Trigonal Zr2Co3Al from first principles

This crystal was derived from Sc2Co3Al (R-3m) by replacing Sc by Zr.

How was it computed?
We optimised the atoms and lattice with plane-wave r2SCAN in our DFT code, keeping the symmetry. We then ran RPA@r2SCAN (VASP) on the result. For comparison we relaxed it with the hybrid HSE06 (our DFT code) and PBEsol (our DFT code).

Computing times, on virtual CPUs of a shared AMD EPYC server
Method | k-points | One run
r2SCAN (our DFT code) | 9×9×9 | 53 s on 1 CPU
PBEsol (our DFT code) | 9×9×9 | 35 s on 1 CPU
TPSS (VASP) | 9×9×9 | not given
MS-B86bl (VASP) | 9×9×9 | not given
HSE06 (our DFT code) | 7×7×7 | 48 s on 4 CPUs
RPA@r2SCAN (VASP) | n/a | not given
One run is the wall time to compute the 6-atom cell from scratch, at fixed geometry with those k-points, plus any analysis of its bands, orbitals and charges, which differs between methods. The RPA's time for a cell covers about twenty starts of its program, on the primitive cell and several k-meshes, which count as one run.

The properties listed below are for a state with no moment on Co. The RPA's numerical error is about 5 meV per atom in a crystal with a clear gap and 15 in one without, or at times three times that, so it doesn't resolve smaller differences. Its formation energies count from magnetic elements whose own energies can be 0.1 to 0.2 eV per atom off. HSE06 tends to make a metal's bands too wide and its moments too large, so a GGA is often nearer to measurement. The density of states is a broadened average over interpolated bands, and can be 20% or more from the value at the Fermi level itself.

What does the calculation predict?
Property | r2SCAN | HSE06 | PBEsol | RPA@r2SCAN
Formation energy (eV/atom) | −0.321 | −0.093 | −0.461 | −0.380
Volume per atom (Å³) | 14.17 | 14.10 | 13.92 | n/a
Bulk modulus (GPa) | n/a | 163 | 179 | n/a
Density of states at E_F (states/eV per atom) | 0.82 | 0.44 | 0.87 | n/a
Shear modulus (GPa) | n/a | 73 | 83 | n/a
Debye temperature from elasticity (K) | n/a | 428 | 454 | n/a

It has no band gap in r2SCAN, and the states at the Fermi level are mainly Co d and Zr d. It has none in HSE06 either.

What is known of its stability?
At 0 K, r2SCAN finds no imaginary vibration at the zone centre.

Where are the atoms?
The crystal is trigonal (R-3m). Its primitive cell in POSCAR format:
Zr2Co3Al
1.0
2.5214 1.4557 3.8599
-2.5214 1.4557 3.8599
0 -2.9114 3.8599
Al Zr Co
1 2 3
Direct
0 0 0
0.3759 0.3759 0.3759
0.6241 0.6241 0.6241
0 0 0.5
0.5 0 0
0 0.5 0